Computed properties of CuSn2SbCl8 (P4mm)

The starting structure is that of PbSnF4 (P4/nmm), with F replaced by Cl and Pb replaced by equal parts of Cu and Sb in one ordered arrangement.

The geometry is from rev-vdW-DF2 (VASP, 520 eV cutoff) under symmetry constraints. Single-point runs followed with the hybrid HSE06 (VASP) and PBE (GPAW).

Computing times, on virtual CPUs of a shared server
Method | k-points | One run
rev-vdW-DF2 (VASP) | 5×5×2 | not given
PBE (GPAW) | 5×5×2 | 3.2 min on 4 CPUs
SCAN (GPAW) | 5×5×2 | 17 min on 8 CPUs
HSE06 (VASP) | 3×3×1 | not given
One run is the wall time to compute the 12-atom cell from scratch, at fixed geometry with those k-points, plus any analysis of its bands, orbitals and charges, which differs between methods.

A machine-learned potential finds that this structure, once disturbed, distorts and gains at least 184 meV per atom. The HSE06 k-mesh misses a band edge, which was reached by a step of 0.44 eV along the rev-vdW-DF2 bands.

The crystal is tetragonal (P4mm). Its primitive cell in JSON:
{"lattice_angstrom": [[5.2346, 0.0, 0.0], [0.0, 5.2346, 0.0], [0.0, 0.0, 11.7808]], "species": ["Cl", "Cl", "Cl", "Cl", "Cl", "Cl", "Cl", "Cl", "Cu", "Sn", "Sn", "Sb"], "fractional": [[0.0, 0.0, 0.3487], [0.5, 0.5, 0.6799], [0.5, 0.0, 0.4879], [0.0, 0.5, 0.4879], [0.0, 0.5, 0.1413], [0.5, 0.0, 0.1413], [0.5, 0.0, 0.8498], [0.0, 0.5, 0.8498], [0.5, 0.5, 0.4916], [0.0, 0.0, 0.0512], [0.5, 0.5, 0.9199], [0.0, 0.0, 0.5509]]}

Property | Method and value
Band gap (eV) | rev-vdW-DF2 gives 0.46, HSE06 gives 1.27, PBE gives 0.40
Formation energy (eV/atom) | rev-vdW-DF2 gives −0.776
Volume per atom (Å³) | rev-vdW-DF2 gives 26.90
Harmonic-mean electron mass (m_e) | PBE gives 1.259

In rev-vdW-DF2 the gap is direct; the valence edge is mainly Cu d; the conduction edge is mainly Sb p and Cl p. Local-orbital LDA in the program CP2K disagrees on the harmonic-mean electron mass, giving 1.819 m_e.